Ir2Si (P-62m)

This crystal was modelled from Pd2Si (P-62m) by replacing Pd by Ir.

The geometry is from r2SCAN (VASP, 500 eV cutoff) under symmetry constraints. Single-point runs followed with the hybrid HSE06 (VASP). Values from the machine-learned potential SevenNet-0 and MS-B86bl (VASP) follow a separate relaxation.

Computing times, on virtual CPUs of a shared Intel Xeon server
Method | k-points | One run
r2SCAN (VASP) | 6×6×10 | not given
r2SCAN (GPAW) | 6×6×10 | 1.9 min on 8 CPUs
MS-B86bl (VASP) | 6×6×10 | not given
HSE06 (VASP) | 6×6×10 | not given
SevenNet-0 | n/a | under 1 s on 1 CPU
One run is the wall time to compute the 9-atom cell from scratch, at fixed geometry with those k-points, plus any analysis of its bands, orbitals and charges, which differs between methods. HSE06 (VASP) takes its exact exchange from every second k-point along each axis.

A machine-learned potential finds that this structure, once disturbed, distorts and gains at least 28 meV per atom. HSE06 tends to make a metal's bands too wide and its moments too large, so a GGA is often nearer to measurement. MS-B86bl is a meta-GGA “made simple”, meant for molecules on metals. The density of states is a broadened average over interpolated bands, and can be 20% or more from the value at the Fermi level itself.

Formation energy (eV/atom): r2SCAN gives −0.347, SevenNet-0 gives −0.458, MS-B86bl gives −0.264
Volume per atom (Å³): r2SCAN gives 13.98, SevenNet-0 gives 14.04, MS-B86bl gives 13.77
Density of states at E_F (states/eV per atom): r2SCAN gives 0.86, HSE06 gives 0.58, MS-B86bl gives 0.88

It has no band gap in r2SCAN, and the states at the Fermi level are mainly Ir d. It has none in HSE06 either.

At 0 K, SevenNet-0 finds it unstable, with imaginary vibration at the zone centre (down to 94i cm⁻¹).

The crystal is hexagonal (P-62m). Its primitive cell in POSCAR format:
Ir2Si
1.0
6.19 0 0
-3.095 5.3607 0
0 0 3.7906
Si Ir
3 6
Direct
0 0 0
0.6667 0.3333 0.5
0.3333 0.6667 0.5
0 0.608 0
0.608 0 0
0.392 0.392 0
0 0.2642 0.5
0.2642 0 0.5
0.7358 0.7358 0.5